Trigonal VHfNbC3 from first principles

This crystal was derived from VHfTaC3 (P-3m1; itself made from TaC by substitution) by replacing Ta by Nb.

How was it computed?
Our DFT code relaxed the cell in r2SCAN, with our DFT code's soft PAW datasets, plane waves to 500 eV, Gaussian smearing of 0.1 eV. That geometry also served for the hybrid HSE06 (our DFT code). A copy was also relaxed with PBEsol (our DFT code).

Computing times, on virtual CPUs of a shared AMD EPYC server
Method | k-points | One run
r2SCAN (our DFT code) | 11×11×2 | 46 s on 1 CPU
r2SCAN (VASP) | 11×11×2 | not given
PBEsol (our DFT code) | 11×11×2 | 26 s on 1 CPU
r2SCAN+SOC (our DFT code) | 11×11×2 | 84 s on 1 CPU
HSE06 (our DFT code) | 10×10×2 | 47 s on 4 CPUs
HISS+SOC (our DFT code) | 10×10×2 | 2.2 min on 16 CPUs
One run is the wall time to compute the 12-atom cell from scratch, at fixed geometry with those k-points, plus any analysis of its bands, orbitals and charges, which differs between methods.

The formation energy's elemental references include diamond-cubic C. HSE06 tends to make a metal's bands too wide and its moments too large, so a GGA is often nearer to measurement. The density of states is a broadened average over interpolated bands, and can be 20% or more from the value at the Fermi level itself.

Where are the atoms?
data_VHfNbC3
_symmetry_space_group_name_H-M 'P-3m1'
_symmetry_Int_Tables_number 164
_cell_length_a 3.144
_cell_length_b 3.144
_cell_length_c 15.223
_cell_angle_alpha 90
_cell_angle_beta 90
_cell_angle_gamma 120
loop_
_atom_site_label
_atom_site_fract_x
_atom_site_fract_y
_atom_site_fract_z
C1 0.3333 0.6667 0.4246
C2 0 0 0.2558
C3 0.6667 0.3333 0.0761
V1 0 0 0.5
V2 0 0 0
Hf1 0.3333 0.6667 0.1637
Nb1 0.6667 0.3333 0.3423

What does the calculation predict?
Property | Method and value
Formation energy (eV/atom) | r2SCAN gives −0.760, PBEsol gives −0.679
Volume per atom (Å³) | r2SCAN gives 10.86, PBEsol gives 10.63
Bulk modulus (GPa) | PBEsol gives 292
Density of states within 0.4 eV of E_F (states/eV per atom) | r2SCAN gives 0.36, HSE06 gives 0.26, PBEsol gives 0.37

It has no band gap in r2SCAN, and the states at the Fermi level are mainly V d and Nb d. It has none in HSE06 or HISS+SOC either.

What is known of its stability?
At 0 K, the machine-learned potential PET-OMAD-S finds no imaginary vibration in a supercell of 48 atoms.